Computed properties of BaSiSe3 (C2/m)

The starting structure is a calculated one from the Alexandria database (agm003720439).

Method
HSE06: hybrid DFT (our DFT code), gave the structure
r2SCAN: meta-GGA DFT (our DFT code), relaxed for itself
PET-MAD-S 1.6: machine-learned potential, relaxed for itself
LAK: meta-GGA DFT (VASP), relaxed for itself

Computing times, on virtual CPUs of a shared AMD EPYC server
Method | k-points | One run
HSE06 (our DFT code) | 4×4×5 | 71 s on 4 CPUs
r2SCAN (our DFT code) | 4×4×5 | 79 s on 1 CPU
LAK (VASP) | 4×4×5 | not given
r2SCAN-L (VASP) | 4×4×5 | not given
HSEsol (our DFT code) | 3×3×4 | 63 s on 2 CPUs
PET-MAD-S 1.6 | n/a | under 1 s on 1 CPU
One run is the wall time to compute the 10-atom cell from scratch, at fixed geometry with those k-points, plus any analysis of its bands, orbitals and charges, which differs between methods. Semilocal runs correct the energies, forces and stresses of HSEsol (our DFT code) for a coarse k-mesh, and a single run's time leaves them out.

Structure
The crystal is monoclinic, C2/m (No. 12), with a = 11.526 Å, b = 9.413 Å, c = 5.444 Å, β = 94.4°. Its sites are Si 4g (0, 0.336, 0); Se 4i (0.3975, 0, 0.215), 8j (0.1257, 0.208, 0.237); Ba 4i (0.1818, 0, 0.761). Si has 4 Se at 2.22 to 2.31 Å.

Properties
Band gap (eV): HSE06 gives 3.11, r2SCAN gives 2.57, LAK gives 2.73
Formation energy (eV/atom): HSE06 gives −1.278, r2SCAN gives −1.327, PET-MAD-S 1.6 gives −1.342, LAK gives −1.263
Volume per atom (Å³): HSE06 gives 29.45, r2SCAN gives 29.19, PET-MAD-S 1.6 gives 29.19, LAK gives 30.27
Bulk modulus (GPa): PET-MAD-S 1.6 gives 27
Harmonic-mean electron mass (m_e): r2SCAN gives 0.731
Shear modulus (GPa): PET-MAD-S 1.6 gives 13
Debye temperature from elasticity (K): PET-MAD-S 1.6 gives 180

In HSE06 the gap is indirect.

Stability
At 0 K, PBEsol in our DFT code finds no imaginary vibration at the zone centre, though PET-MAD-S 1.6 finds it unstable, with imaginary vibration in a supercell of 80 atoms (down to 28i cm⁻¹).